Relaxed structures: NaCdSb

One point defect at a time was put into NaCdSb: Na vacancy; Cd-on-Na antisite. The perfect cell has 24 atoms. Its lattice was held, and the atoms relaxed.

A neutral Cd-on-Na antisite in NaCdSb (Pnma), 24-atom cell, relaxed in r2SCAN:
24
Lattice="-4.7432 0 7.992 -4.7432 0 -7.992 4.7432 -8.5252 0" pbc="T T T"
Sb -1.186 -5.19 -6.126
Sb -3.523 -0.858 -5.823
Cd -1.186 -7.966 -5.152
Na -1.186 -2.646 -4.142
Na -3.55 -5.833 -3.864
Cd -3.616 -0.655 -2.857
Sb -1.186 -7.595 -2.138
Sb -3.622 -3.361 -1.838
Cd -1.186 -4.833 -1.335
Cd -5.929 -5.028 -1.091
Na -5.929 -1.504 -0.152
Na -1.186 -1.528 -0.096
Na -3.562 -6.986 0.1
Na 1.19 -6.986 0.1
Cd -3.624 -3.574 1.189
Cd 1.253 -3.574 1.189
Sb -1.186 -4.97 1.868
Sb -3.591 -0.858 2.169
Cd -1.186 -7.771 2.723
Na -3.565 -5.833 4.128
Cd -1.186 -3.066 4.111
Cd -3.498 -0.655 5.135
Sb -1.186 -7.669 5.745
Sb -3.493 -3.361 6.154

A neutral Cd-on-Na antisite in NaCdSb (Pnma), 24-atom cell, relaxed in PBEsol:
24
Lattice="-4.7208 0 7.9284 -4.7208 0 -7.9284 4.7208 -8.4397 0" pbc="T T T"
Sb -1.18 -5.163 -6.074
Sb -3.514 -0.878 -5.749
Cd -1.18 -7.905 -5.081
Na -1.18 -2.619 -4.094
Na -3.546 -5.771 -3.847
Cd -3.609 -0.633 -2.809
Sb -1.18 -7.495 -2.108
Sb -3.63 -3.323 -1.827
Cd -1.18 -4.747 -1.326
Cd -5.901 -4.982 -1.083
Na -5.901 -1.494 -0.144
Na -1.18 -1.518 -0.082
Na -3.549 -6.92 0.109
Na 1.188 -6.92 0.109
Cd -3.617 -3.558 1.16
Cd 1.257 -3.558 1.16
Sb -1.18 -4.921 1.83
Sb -3.568 -0.878 2.179
Cd -1.18 -7.704 2.675
Cd -1.18 -2.968 4.03
Na -3.535 -5.771 4.082
Cd -3.472 -0.633 5.119
Sb -1.18 -7.593 5.67
Sb -3.451 -3.323 6.101
